Relaxed structures: SrHfO3

One point defect at a time was put into SrHfO3: O vacancy (site 1 of 2); Sr vacancy; H interstitial. The perfect cell has 40 atoms. Its lattice was held, and the atoms relaxed.

A neutral H interstitial in SrHfO3 (Pnma), 40-atom cell, relaxed in r2SCAN:
41
Lattice="-5.7984 0 -5.7671 5.7984 0 -5.7671 0 -8.1625 -5.7671" pbc="T T T"
O -0.085 -6.201 -14.849
Hf 0.045 -4.272 -14.425
O 1.646 -7.915 -13.159
O -1.24 -7.91 -12.771
O -1.236 -4.453 -12.796
Sr 0.201 -6.162 -11.573
Hf -2.873 -4.142 -11.536
Hf 2.937 -4.108 -11.504
Sr -0.161 -2.09 -11.456
O -2.956 -6.189 -11.116
O 2.842 -6.154 -11.116
O 1.287 -3.812 -10.262
O 1.287 -0.369 -10.262
O -1.618 -3.824 -9.905
O 4.212 -3.733 -9.867
O -1.618 -0.357 -9.905
O -0.085 -6.142 -9.082
Hf 0.045 -8.071 -8.658
Sr -3.021 -2.09 -8.702
Sr 2.614 -2.09 -8.656
Sr -2.727 -6.159 -8.595
Sr 3.071 -6.184 -8.595
Hf 0 -4.114 -8.641
Hf 0 -0.067 -8.641
O 0.07 -2.09 -8.249
O 1.647 -7.938 -7.382
O -4.151 -4.405 -7.382
O 1.646 -4.428 -7.392
O -1.236 -7.89 -7.029
O -1.24 -4.434 -7.004
O -2.793 -2.09 -6.197
O 2.996 -2.09 -6.16
Sr 0.201 -6.182 -5.806
Sr -0.108 -2.09 -5.769
Hf 2.926 -0.039 -5.768
Hf -2.862 -0.073 -5.737
O 1.286 -3.85 -4.494
O 1.286 -0.331 -4.494
O -1.586 -0.448 -4.1
H -0.693 -2.09 -3.141
O 0.044 -2.09 -2.501

A neutral H interstitial in SrHfO3 (Pnma), 40-atom cell, relaxed in PBEsol:
41
Lattice="-5.7807 0 -5.7381 5.7807 0 -5.7381 0 -8.1266 -5.7381" pbc="T T T"
O -0.101 -6.174 -14.801
Hf 0.046 -4.252 -14.354
O 1.649 -7.859 -13.102
O -1.227 -7.854 -12.697
O -1.227 -4.454 -12.725
Sr 0.221 -6.133 -11.521
Hf -2.863 -4.125 -11.478
Hf 2.93 -4.087 -11.443
Sr -0.179 -2.081 -11.394
O -2.958 -6.164 -11.037
O 2.823 -6.125 -11.037
O 1.278 -3.776 -10.217
O 1.278 -0.386 -10.217
O -1.62 -3.788 -9.848
O 4.196 -3.687 -9.809
O -1.62 -0.374 -9.848
O -0.101 -6.115 -9.062
Sr -3.032 -2.081 -8.667
Hf 0.046 -8.037 -8.616
Hf 0.001 -4.096 -8.596
Sr 2.593 -2.081 -8.615
Hf 0.001 -0.067 -8.596
Sr 3.079 -6.163 -8.542
Sr -2.702 -6.126 -8.542
O 0.08 -2.081 -8.184
O 1.65 -7.892 -7.35
O -4.131 -4.397 -7.35
O 1.649 -4.43 -7.364
O -1.227 -7.835 -6.987
O -1.227 -4.435 -6.959
O -2.769 -2.081 -6.192
O 2.998 -2.081 -6.149
Sr 0.221 -6.156 -5.783
Sr -0.123 -2.081 -5.731
Hf -2.85 -0.075 -5.704
Hf 2.918 -0.037 -5.74
O 1.276 -3.816 -4.48
O 1.276 -0.347 -4.48
O -1.585 -0.475 -4.071
H -0.707 -2.081 -3.132
O 0.04 -2.081 -2.473
